Relaxed structures: HfZr3Sb2As2

In HfZr3Sb2As2, every Sb atom was replaced by Sn or Pb. Each began in the structure of HfZr3Sb2As2, and the atoms and the lattice relaxed within its symmetry.

HfZr3Sb2As2 (P3m1), relaxed in PBEsol (our DFT code):
{"group": "P3m1", "cell": {"a": 3.875, "c": 13.244}, "sites": [["As", "1c", "2/3", "1/3", 0.3918], ["As", "1c", "2/3", "1/3", 0.895], ["Hf", "1a", 0, 0, 0.0001], ["Sb", "1a", 0, 0, 0.643], ["Sb", "1b", "1/3", "2/3", 0.1406], ["Zr", "1a", 0, 0, 0.2841], ["Zr", "1b", "1/3", "2/3", 0.4994], ["Zr", "1b", "1/3", "2/3", 0.7861]]}

HfZr3Sb2As2 (P3m1), relaxed in optB86b-vdW (VASP):
{"group": "P3m1", "cell": {"a": 3.909, "c": 13.319}, "sites": [["As", "1c", "2/3", "1/3", 0.3918], ["As", "1c", "2/3", "1/3", 0.8952], ["Hf", "1a", 0, 0, 0.0002], ["Sb", "1a", 0, 0, 0.643], ["Sb", "1b", "1/3", "2/3", 0.1405], ["Zr", "1a", 0, 0, 0.2839], ["Zr", "1b", "1/3", "2/3", 0.4995], ["Zr", "1b", "1/3", "2/3", 0.786]]}

HfZr3Sb2As2 (P3m1), relaxed in r2SCAN+SOC (our DFT code):
{"group": "P3m1", "cell": {"a": 3.926, "c": 13.307}, "sites": [["As", "1c", "2/3", "1/3", 0.3917], ["As", "1c", "2/3", "1/3", 0.8956], ["Hf", "1a", 0, 0, 0.0003], ["Sb", "1a", 0, 0, 0.6431], ["Sb", "1b", "1/3", "2/3", 0.1401], ["Zr", "1a", 0, 0, 0.2838], ["Zr", "1b", "1/3", "2/3", 0.4995], ["Zr", "1b", "1/3", "2/3", 0.7861]]}

HfZr3Sb2As2 (P3m1), relaxed in r2SCAN-L (VASP):
{"group": "P3m1", "cell": {"a": 3.935, "c": 13.299}, "sites": [["As", "1c", "2/3", "1/3", 0.3917], ["As", "1c", "2/3", "1/3", 0.8957], ["Hf", "1a", 0, 0, 0.0005], ["Sb", "1a", 0, 0, 0.6431], ["Sb", "1b", "1/3", "2/3", 0.1401], ["Zr", "1a", 0, 0, 0.2836], ["Zr", "1b", "1/3", "2/3", 0.4997], ["Zr", "1b", "1/3", "2/3", 0.7858]]}

HfZr3Sb2As2 (P3m1), relaxed in HSE06 (our DFT code):
{"group": "P3m1", "cell": {"a": 3.906, "c": 13.271}, "sites": [["As", "1c", "2/3", "1/3", 0.392], ["As", "1c", "2/3", "1/3", 0.8946], ["Hf", "1a", 0, 0, 0.0003], ["Sb", "1a", 0, 0, 0.6428], ["Sb", "1b", "1/3", "2/3", 0.1411], ["Zr", "1a", 0, 0, 0.2845], ["Zr", "1b", "1/3", "2/3", 0.4992], ["Zr", "1b", "1/3", "2/3", 0.7857]]}

HfZr3Sb2As2 (P3m1), relaxed in HSEsol (our DFT code):
{"group": "P3m1", "cell": {"a": 3.873, "c": 13.186}, "sites": [["As", "1c", "2/3", "1/3", 0.3919], ["As", "1c", "2/3", "1/3", 0.8947], ["Hf", "1a", 0, 0, 0.0002], ["Sb", "1a", 0, 0, 0.6429], ["Sb", "1b", "1/3", "2/3", 0.1409], ["Zr", "1a", 0, 0, 0.2844], ["Zr", "1b", "1/3", "2/3", 0.4993], ["Zr", "1b", "1/3", "2/3", 0.7859]]}

HfZr3Sn2As2 (P3m1), relaxed in PBEsol (our DFT code):
{"group": "P3m1", "cell": {"a": 3.758, "c": 14.098}, "sites": [["As", "1c", "2/3", "1/3", 0.3911], ["As", "1c", "2/3", "1/3", 0.8952], ["Hf", "1a", 0, 0, 0.9998], ["Sn", "1a", 0, 0, 0.6428], ["Sn", "1b", "1/3", "2/3", 0.1412], ["Zr", "1a", 0, 0, 0.2844], ["Zr", "1b", "1/3", "2/3", 0.4976], ["Zr", "1b", "1/3", "2/3", 0.7881]]}

HfZr3Sn2As2 (P3m1), relaxed in optB86b-vdW (VASP):
{"group": "P3m1", "cell": {"a": 3.8, "c": 14.081}, "sites": [["As", "1c", "2/3", "1/3", 0.3909], ["As", "1c", "2/3", "1/3", 0.8956], ["Hf", "1a", 0, 0, 0.0008], ["Sn", "1a", 0, 0, 0.6428], ["Sn", "1b", "1/3", "2/3", 0.1411], ["Zr", "1a", 0, 0, 0.2832], ["Zr", "1b", "1/3", "2/3", 0.4984], ["Zr", "1b", "1/3", "2/3", 0.7873]]}

HfZr3Sn2As2 (P3m1), relaxed in r2SCAN+SOC (our DFT code):
{"group": "P3m1", "cell": {"a": 3.838, "c": 13.954}, "sites": [["As", "1c", "2/3", "1/3", 0.3908], ["As", "1c", "2/3", "1/3", 0.896], ["Hf", "1a", 0, 0, 0.0013], ["Sn", "1a", 0, 0, 0.6429], ["Sn", "1b", "1/3", "2/3", 0.1407], ["Zr", "1a", 0, 0, 0.2825], ["Zr", "1b", "1/3", "2/3", 0.4988], ["Zr", "1b", "1/3", "2/3", 0.7871]]}

HfZr3Sn2As2 (P3m1), relaxed in r2SCAN-L (VASP):
{"group": "P3m1", "cell": {"a": 3.848, "c": 13.949}, "sites": [["As", "1c", "2/3", "1/3", 0.3908], ["As", "1c", "2/3", "1/3", 0.8962], ["Hf", "1a", 0, 0, 0.0017], ["Sn", "1a", 0, 0, 0.6429], ["Sn", "1b", "1/3", "2/3", 0.1407], ["Zr", "1a", 0, 0, 0.2822], ["Zr", "1b", "1/3", "2/3", 0.499], ["Zr", "1b", "1/3", "2/3", 0.7868]]}

HfZr3Sn2As2 (P3m1), relaxed in HSEsol (our DFT code):
{"group": "P3m1", "cell": {"a": 3.753, "c": 14.059}, "sites": [["As", "1c", "2/3", "1/3", 0.3909], ["As", "1c", "2/3", "1/3", 0.8953], ["Hf", "1a", 0, 0, 0.0001], ["Sn", "1a", 0, 0, 0.6426], ["Sn", "1b", "1/3", "2/3", 0.1415], ["Zr", "1a", 0, 0, 0.2843], ["Zr", "1b", "1/3", "2/3", 0.4973], ["Zr", "1b", "1/3", "2/3", 0.7882]]}

HfZr3Pb2As2 (P3m1), relaxed in PBEsol (our DFT code):
{"group": "P3m1", "cell": {"a": 3.744, "c": 14.565}, "sites": [["As", "1c", "2/3", "1/3", 0.3911], ["As", "1c", "2/3", "1/3", 0.8952], ["Hf", "1a", 0, 0, 0.9952], ["Pb", "1a", 0, 0, 0.6428], ["Pb", "1b", "1/3", "2/3", 0.1413], ["Zr", "1a", 0, 0, 0.289], ["Zr", "1b", "1/3", "2/3", 0.4931], ["Zr", "1b", "1/3", "2/3", 0.7925]]}

HfZr3Pb2As2 (P3m1), relaxed in optB86b-vdW (VASP):
{"group": "P3m1", "cell": {"a": 3.791, "c": 14.503}, "sites": [["As", "1c", "2/3", "1/3", 0.391], ["As", "1c", "2/3", "1/3", 0.8955], ["Hf", "1a", 0, 0, 0.9963], ["Pb", "1a", 0, 0, 0.6428], ["Pb", "1b", "1/3", "2/3", 0.1411], ["Zr", "1a", 0, 0, 0.2878], ["Zr", "1b", "1/3", "2/3", 0.494], ["Zr", "1b", "1/3", "2/3", 0.7917]]}

HfZr3Pb2As2 (P3m1), relaxed in r2SCAN+SOC (our DFT code):
{"group": "P3m1", "cell": {"a": 3.856, "c": 14.09}, "sites": [["As", "1c", "2/3", "1/3", 0.3906], ["As", "1c", "2/3", "1/3", 0.8962], ["Hf", "1a", 0, 0, 0.9983], ["Pb", "1a", 0, 0, 0.6429], ["Pb", "1b", "1/3", "2/3", 0.1408], ["Zr", "1a", 0, 0, 0.2855], ["Zr", "1b", "1/3", "2/3", 0.4955], ["Zr", "1b", "1/3", "2/3", 0.7904]]}

HfZr3Pb2As2 (P3m1), relaxed in HSE06 (our DFT code):
{"group": "P3m1", "cell": {"a": 3.792, "c": 14.447}, "sites": [["As", "1c", "2/3", "1/3", 0.3913], ["As", "1c", "2/3", "1/3", 0.8947], ["Hf", "1a", 0, 0, 0.9957], ["Pb", "1a", 0, 0, 0.6427], ["Pb", "1b", "1/3", "2/3", 0.1416], ["Zr", "1a", 0, 0, 0.2888], ["Zr", "1b", "1/3", "2/3", 0.4938], ["Zr", "1b", "1/3", "2/3", 0.7916]]}

HfZr3Pb2As2 (P3m1), relaxed in HSEsol (our DFT code):
{"group": "P3m1", "cell": {"a": 3.76, "c": 14.334}, "sites": [["As", "1c", "2/3", "1/3", 0.3913], ["As", "1c", "2/3", "1/3", 0.8948], ["Hf", "1a", 0, 0, 0.9959], ["Pb", "1a", 0, 0, 0.6428], ["Pb", "1b", "1/3", "2/3", 0.1414], ["Zr", "1a", 0, 0, 0.2885], ["Zr", "1b", "1/3", "2/3", 0.4942], ["Zr", "1b", "1/3", "2/3", 0.7914]]}

HfZr3Pb2As2 (P3m1), held on the lattice of HfZr3Sb2As2, relaxed in r2SCAN (our DFT code):
{"group": "P3m1", "cell": {"a": 3.927, "c": 13.311}, "sites": [["As", "1c", "2/3", "1/3", 0.3912], ["As", "1c", "2/3", "1/3", 0.8957], ["Hf", "1a", 0, 0, 0.9995], ["Pb", "1a", 0, 0, 0.643], ["Pb", "1b", "1/3", "2/3", 0.1409], ["Zr", "1a", 0, 0, 0.2842], ["Zr", "1b", "1/3", "2/3", 0.498], ["Zr", "1b", "1/3", "2/3", 0.7878]]}

HfZr3Pb2As2 (P3m1), held on the lattice of HfZr3Sb2As2, relaxed in PBEsol (our DFT code):
{"group": "P3m1", "cell": {"a": 3.875, "c": 13.244}, "sites": [["As", "1c", "2/3", "1/3", 0.3913], ["As", "1c", "2/3", "1/3", 0.8952], ["Hf", "1a", 0, 0, 0.9976], ["Pb", "1a", 0, 0, 0.6429], ["Pb", "1b", "1/3", "2/3", 0.1413], ["Zr", "1a", 0, 0, 0.2863], ["Zr", "1b", "1/3", "2/3", 0.496], ["Zr", "1b", "1/3", "2/3", 0.7897]]}

HfZr3Pb2As2 (P3m1), held on the lattice of HfZr3Sb2As2, relaxed in optB86b-vdW (VASP):
{"group": "P3m1", "cell": {"a": 3.909, "c": 13.318}, "sites": [["As", "1c", "2/3", "1/3", 0.3911], ["As", "1c", "2/3", "1/3", 0.8956], ["Hf", "1a", 0, 0, 0.9986], ["Pb", "1a", 0, 0, 0.6429], ["Pb", "1b", "1/3", "2/3", 0.1411], ["Zr", "1a", 0, 0, 0.2853], ["Zr", "1b", "1/3", "2/3", 0.4967], ["Zr", "1b", "1/3", "2/3", 0.789]]}

HfZr3Pb2As2 (P3m1), held on the lattice of HfZr3Sb2As2, relaxed in r2SCAN+SOC (our DFT code):
{"group": "P3m1", "cell": {"a": 3.926, "c": 13.308}, "sites": [["As", "1c", "2/3", "1/3", 0.3912], ["As", "1c", "2/3", "1/3", 0.8958], ["Hf", "1a", 0, 0, 0.9996], ["Pb", "1a", 0, 0, 0.643], ["Pb", "1b", "1/3", "2/3", 0.1408], ["Zr", "1a", 0, 0, 0.284], ["Zr", "1b", "1/3", "2/3", 0.498], ["Zr", "1b", "1/3", "2/3", 0.7878]]}

HfZr3Pb2As2 (P3m1), held on the lattice of HfZr3Sb2As2, relaxed in r2SCAN-L (VASP):
{"group": "P3m1", "cell": {"a": 3.935, "c": 13.3}, "sites": [["As", "1c", "2/3", "1/3", 0.3911], ["As", "1c", "2/3", "1/3", 0.8959], ["Hf", "1a", 0, 0, 0.9992], ["Pb", "1a", 0, 0, 0.643], ["Pb", "1b", "1/3", "2/3", 0.1408], ["Zr", "1a", 0, 0, 0.2844], ["Zr", "1b", "1/3", "2/3", 0.4975], ["Zr", "1b", "1/3", "2/3", 0.7883]]}

HfZr3Pb2As2 (P3m1), held on the lattice of HfZr3Sb2As2, relaxed in HSEsol (our DFT code):
{"group": "P3m1", "cell": {"a": 3.873, "c": 13.186}, "sites": [["As", "1c", "2/3", "1/3", 0.3913], ["As", "1c", "2/3", "1/3", 0.895], ["Hf", "1a", 0, 0, 0.9991], ["Pb", "1a", 0, 0, 0.6427], ["Pb", "1b", "1/3", "2/3", 0.1416], ["Zr", "1a", 0, 0, 0.2851], ["Zr", "1b", "1/3", "2/3", 0.4973], ["Zr", "1b", "1/3", "2/3", 0.7881]]}
